Relaxed structures: YAlGe2O7

One point defect at a time was put into YAlGe2O7: Ge vacancy; O interstitial; Ge interstitial. The perfect cell has 33 atoms. Its lattice was held, and the atoms relaxed.

YAlGe2O7 (C2), relaxed in HSE06:
{"group": "C2", "cell": {"a": 6.592, "b": 8.425, "c": 4.75, "beta": 99.76}, "sites": [["Al", "2a", 0, 0.6781, 0], ["Ge", "4c", 0.2302, 0.0009, 0.4164], ["O", "2b", 0, 0.0856, 0.5], ["O", "4c", 0.1034, 0.4924, 0.2592], ["O", "4c", 0.1899, 0.8264, 0.2194], ["O", "4c", 0.2183, 0.6577, 0.8031], ["Y", "2a", 0, 0.2815, 0]]}

YAlGe2O7 (C2), relaxed in PBEsol:
{"group": "C2", "cell": {"a": 6.602, "b": 8.404, "c": 4.74, "beta": 99.43}, "sites": [["Al", "2a", 0, 0.6781, 0], ["Ge", "4c", 0.232, 0.0001, 0.4185], ["O", "2b", 0, 0.0881, 0.5], ["O", "4c", 0.1017, 0.4917, 0.2552], ["O", "4c", 0.1923, 0.8251, 0.2179], ["O", "4c", 0.2165, 0.6609, 0.798], ["Y", "2a", 0, 0.2784, 0]]}

YAlGe2O7 (C2), relaxed in r2SCAN:
{"group": "C2", "cell": {"a": 6.623, "b": 8.388, "c": 4.735, "beta": 99.57}, "sites": [["Al", "2a", 0, 0.6779, 0], ["Ge", "4c", 0.23, 0.0008, 0.4191], ["O", "2b", 0, 0.0886, 0.5], ["O", "4c", 0.1049, 0.492, 0.2561], ["O", "4c", 0.1889, 0.8261, 0.2199], ["O", "4c", 0.2158, 0.6588, 0.7989], ["Y", "2a", 0, 0.2782, 0]]}

A neutral Ge vacancy in YAlGe2O7 (C2), 33-atom cell, spin-polarized, relaxed in HSE06:
32
Lattice="-5.7244 0 -4.7572 -4.1623 -4.2126 4.6261 -4.1623 4.2126 4.6261" pbc="T T T"
Ge -4.525 -0.037 -2.763
O -6.162 0.619 -2.784
Ge -7.681 0.004 -2.136
O -7.568 -1.46 -1.197
O -3.903 -0.036 -1.156
O -8.103 1.276 -1.017
Al -6.554 -2.596 -0.092
Al -9.61 1.218 0.004
Al -3.468 1.505 0.017
Y -6.589 2.515 -0.043
O -8.143 -2.979 0.764
O -5.585 -1.336 0.911
O -9.229 -0.229 1.04
O -5.018 1.404 1.045
O -8.691 2.655 0.976
O -2.885 -0.03 1.152
Ge -5.484 0.006 1.995
O -7.009 0.61 2.642
Ge -8.67 -0.044 2.671
O -11.214 -0.076 3.162
O -4.466 -0.128 3.411
O -8.722 -1.505 3.599
O -9.191 1.358 3.593
O -6.108 -2.511 3.669
O -5.066 2.506 3.78
Y -4.042 -2.103 4.285
Y -7.583 2.334 4.722
O -5.605 1.364 5.429
O -6.605 -1.413 5.601
O -10.404 0.178 5.731
Ge -6.441 0.066 6.486
O -7.832 1.076 6.765

A neutral Ge vacancy in YAlGe2O7 (C2), 33-atom cell, spin-polarized, relaxed in PBEsol:
32
Lattice="-5.7479 0 -4.7711 -4.1539 -4.2018 4.6088 -4.1539 4.2018 4.6088" pbc="T T T"
O -6.118 0.632 -2.877
Ge -4.427 -0.019 -2.802
Ge -7.641 0.01 -2.205
O -7.565 -1.469 -1.262
O -3.931 -0.033 -1.136
O -8.097 1.289 -1.08
Al -6.554 -2.587 -0.135
Al -9.66 1.263 -0.086
Al -3.48 1.479 -0.014
Y -6.606 2.48 -0.026
O -8.136 -2.802 0.799
O -5.55 -1.366 0.885
O -8.699 2.636 0.942
O -9.262 -0.223 0.976
O -5.006 1.403 1.044
O -2.866 -0.037 1.11
Ge -5.469 -0.019 1.983
Ge -8.677 -0.065 2.611
O -7.012 0.617 2.598
O -11.246 -0.054 3.2
O -4.446 -0.147 3.401
O -6.122 -2.387 3.645
O -8.743 -1.516 3.573
O -9.169 1.328 3.583
O -5.101 2.465 3.787
Y -4.059 -2.111 4.272
Y -7.494 2.312 4.624
O -5.626 1.321 5.456
O -6.575 -1.463 5.626
O -10.63 0.147 5.747
Ge -6.444 0.061 6.514
O -7.869 1.054 6.763

A neutral Ge vacancy in YAlGe2O7 (C2), 33-atom cell, spin-polarized, relaxed in r2SCAN:
32
Lattice="-5.7624 0 -4.7586 -4.1709 -4.1941 4.6045 -4.1709 4.1941 4.6045" pbc="T T T"
Ge -4.557 -0.027 -2.762
O -6.196 0.643 -2.796
Ge -7.72 0.001 -2.157
O -7.614 -1.466 -1.221
O -3.935 -0.031 -1.154
O -8.151 1.278 -1.044
Al -6.587 -2.589 -0.113
Al -9.681 1.241 -0.041
Al -3.466 1.49 -0.003
Y -6.613 2.477 -0.026
O -8.17 -2.931 0.774
O -5.604 -1.325 0.876
O -9.283 -0.222 1.005
O -8.744 2.647 0.957
O -2.874 -0.039 1.123
O -5 1.408 1.058
Ge -5.498 -0.002 1.982
Ge -8.697 -0.046 2.628
O -7.036 0.631 2.595
O -11.282 -0.078 3.165
O -4.49 -0.133 3.403
O -9.231 1.354 3.545
O -6.138 -2.48 3.593
O -8.746 -1.494 3.577
O -5.059 2.505 3.743
Y -4.094 -2.103 4.311
Y -7.576 2.305 4.654
O -5.636 1.352 5.44
O -6.569 -1.437 5.57
O -10.448 0.176 5.702
Ge -6.46 0.046 6.479
O -7.875 1.04 6.729

A neutral O interstitial in YAlGe2O7 (C2), 33-atom cell, relaxed in HSE06:
34
Lattice="-5.7244 0 -4.7572 -4.1623 -4.2126 4.6261 -4.1623 4.2126 4.6261" pbc="T T T"
Ge -4.392 0.286 -2.619
O -6.024 0.819 -2.207
Ge -7.611 0.019 -2.027
O -7.526 -1.498 -1.179
O -3.613 0.035 -1.131
O -8.252 1.279 -0.973
Y -9.742 -1.892 -0.25
Y -6.472 2.344 -0.094
O -9.61 3.016 0.412
O -8.049 -2.744 0.864
O -5.377 -1.509 0.881
O -4.771 1.334 0.86
O -9.501 -0.132 1.068
O -2.675 -0.079 1.202
O -8.413 2.91 1.221
Ge -5.376 -0.025 1.772
O -7.008 0.601 1.912
Ge -8.546 -0.045 2.519
O -11.128 -0.076 3.333
O -4.624 -0.124 3.33
O -5.416 2.581 3.347
O -8.381 -1.466 3.515
O -9.019 1.297 3.544
O -5.722 -2.918 3.667
Al -4.291 1.39 4.416
Al -10.614 1.458 4.489
Al -7.3 -2.725 4.642
Y -7.421 2.374 4.584
O -5.847 1.166 5.386
O -6.279 -1.574 5.677
O -10.156 -0.018 5.699
Ge -6.205 -0.078 6.545
O -7.785 0.6 7.034
Ge -9.414 -0.05 7.269

A neutral O interstitial in YAlGe2O7 (C2), 33-atom cell, relaxed in PBEsol:
34
Lattice="-5.7479 0 -4.7711 -4.1539 -4.2018 4.6088 -4.1539 4.2018 4.6088" pbc="T T T"
Ge -4.397 0.282 -2.621
O -6.04 0.843 -2.209
Ge -7.633 0.011 -2.054
O -7.555 -1.514 -1.202
O -3.624 0.01 -1.12
O -8.271 1.291 -1.002
Y -9.762 -1.916 -0.275
Y -6.481 2.311 -0.113
O -9.629 3.063 0.327
O -8.051 -2.702 0.861
O -5.38 -1.518 0.865
O -4.764 1.359 0.869
O -9.53 -0.139 1.031
O -2.682 -0.085 1.18
O -8.429 2.895 1.174
Ge -5.37 -0.027 1.763
O -7.015 0.625 1.858
Ge -8.553 -0.054 2.481
O -11.135 -0.085 3.321
O -4.62 -0.137 3.333
O -5.429 2.558 3.332
O -8.384 -1.474 3.497
O -9.024 1.308 3.499
O -5.729 -2.891 3.618
Al -4.28 1.4 4.397
Al -10.619 1.453 4.453
Al -7.293 -2.718 4.614
Y -7.426 2.34 4.577
O -5.82 1.194 5.388
O -6.236 -1.586 5.644
O -10.167 -0.032 5.651
Ge -6.169 -0.084 6.527
O -7.772 0.622 6.978
Ge -9.406 -0.059 7.223

A neutral O interstitial in YAlGe2O7 (C2), 33-atom cell, relaxed in r2SCAN:
34
Lattice="-5.7624 0 -4.7586 -4.1709 -4.1941 4.6045 -4.1709 4.1941 4.6045" pbc="T T T"
Ge -4.422 0.277 -2.615
O -6.059 0.833 -2.223
Ge -7.649 0.015 -2.049
O -7.558 -1.499 -1.197
O -3.649 0.02 -1.123
O -8.299 1.281 -1.004
Y -9.793 -1.916 -0.263
Y -6.502 2.311 -0.108
O -9.651 3.044 0.345
O -8.073 -2.723 0.861
O -5.411 -1.506 0.87
O -4.779 1.337 0.867
O -9.522 -0.128 1.027
O -2.676 -0.084 1.181
O -8.449 2.884 1.197
Ge -5.397 -0.026 1.77
O -7.029 0.625 1.898
Ge -8.573 -0.045 2.482
O -11.189 -0.079 3.312
O -4.643 -0.133 3.326
O -5.43 2.566 3.33
O -8.404 -1.46 3.489
O -9.068 1.297 3.498
O -5.76 -2.895 3.623
Al -4.291 1.385 4.401
Al -10.657 1.452 4.452
Al -7.326 -2.714 4.612
Y -7.45 2.333 4.565
O -5.837 1.178 5.388
O -6.295 -1.569 5.649
O -10.184 -0.024 5.648
Ge -6.228 -0.077 6.528
O -7.815 0.626 6.979
Ge -9.443 -0.051 7.217

A neutral Ge interstitial in YAlGe2O7 (C2), 33-atom cell, relaxed in HSE06:
34
Lattice="-5.7244 0 -4.7572 -4.1623 -4.2126 4.6261 -4.1623 4.2126 4.6261" pbc="T T T"
O -6.405 0.762 -3.089
Ge -4.673 -0.123 -2.689
O -7.416 -1.148 -1.317
O -8.384 1.526 -1.194
Ge -6 -0.071 -0.643
Al -9.916 1.466 -0.073
Y -9.943 -2.006 -0.049
Y -6.81 2.47 0.289
O -5.571 -1.271 0.813
O -8.083 -3.024 0.86
O -8.971 2.671 0.896
O -9.328 -0.115 1.037
O -3.179 -0.043 1.02
O -4.91 1.62 1.221
Ge -5.381 0.115 2.001
Ge -2.214 0.276 2.438
O -7.016 0.566 2.514
O -7.189 3.397 2.51
Ge -8.709 -0.047 2.65
O -11.107 -0.098 3.393
O -4.554 -0.154 3.478
O -9.172 1.418 3.519
O -8.659 -1.537 3.558
O -6.126 -2.835 3.696
O -5.206 2.74 3.77
Y -7.329 2.279 4.404
Al -10.612 1.265 4.653
Al -7.568 -2.373 4.757
O -9.653 0.128 5.638
O -6.519 -1.322 5.733
O -5.859 1.273 5.65
Ge -6.447 0.069 6.778
Ge -9.661 -0.027 7.398
O -7.924 0.729 7.502

A neutral Ge interstitial in YAlGe2O7 (C2), 33-atom cell, relaxed in PBEsol:
34
Lattice="-5.7479 0 -4.7711 -4.1539 -4.2018 4.6088 -4.1539 4.2018 4.6088" pbc="T T T"
O -6.447 0.74 -3.102
Ge -4.693 -0.114 -2.683
O -7.435 -1.183 -1.3
O -8.376 1.555 -1.219
Ge -6.027 -0.037 -0.64
Y -9.968 -2.018 -0.07
Al -9.916 1.47 -0.099
Y -6.81 2.494 0.272
O -8.107 -3.004 0.827
O -5.574 -1.282 0.806
O -8.966 2.668 0.865
O -9.323 -0.12 0.987
O -3.186 -0.041 0.976
O -4.93 1.63 1.226
Ge -5.397 0.105 2.005
Ge -2.25 0.243 2.447
O -7.177 3.366 2.472
Ge -8.761 -0.057 2.636
O -7.023 0.533 2.589
O -11.073 -0.096 3.334
O -4.47 -0.163 3.442
O -8.716 -1.575 3.533
O -9.188 1.467 3.45
O -6.118 -2.802 3.643
O -5.204 2.725 3.751
Y -7.333 2.252 4.375
Al -10.631 1.317 4.598
Al -7.57 -2.393 4.722
O -9.632 0.15 5.566
O -5.835 1.285 5.625
O -6.49 -1.328 5.674
Ge -6.426 0.057 6.742
Ge -9.645 -0.028 7.342
O -7.901 0.736 7.476

A neutral Ge interstitial in YAlGe2O7 (C2), 33-atom cell, relaxed in r2SCAN:
34
Lattice="-5.7624 0 -4.7586 -4.1709 -4.1941 4.6045 -4.1709 4.1941 4.6045" pbc="T T T"
O -6.444 0.754 -3.099
Ge -4.7 -0.113 -2.677
O -7.457 -1.167 -1.315
O -8.426 1.528 -1.219
Ge -6.037 -0.068 -0.645
Y -9.982 -2.002 -0.08
Al -9.96 1.467 -0.094
Y -6.846 2.457 0.284
O -8.115 -3 0.847
O -5.589 -1.278 0.807
O -9.013 2.668 0.875
O -9.352 -0.11 0.999
O -3.178 -0.041 0.998
O -4.928 1.613 1.211
Ge -5.409 0.11 1.996
Ge -2.216 0.263 2.427
O -7.045 0.563 2.509
O -7.219 3.38 2.497
Ge -8.747 -0.054 2.619
O -11.155 -0.1 3.36
O -8.701 -1.547 3.523
O -4.565 -0.146 3.465
O -9.218 1.422 3.468
O -6.145 -2.804 3.651
O -5.221 2.728 3.747
Y -7.361 2.244 4.39
Al -10.66 1.273 4.605
Al -7.59 -2.372 4.723
O -9.683 0.131 5.586
O -5.854 1.278 5.638
O -6.537 -1.314 5.688
Ge -6.46 0.064 6.749
Ge -9.692 -0.026 7.349
O -7.945 0.738 7.451
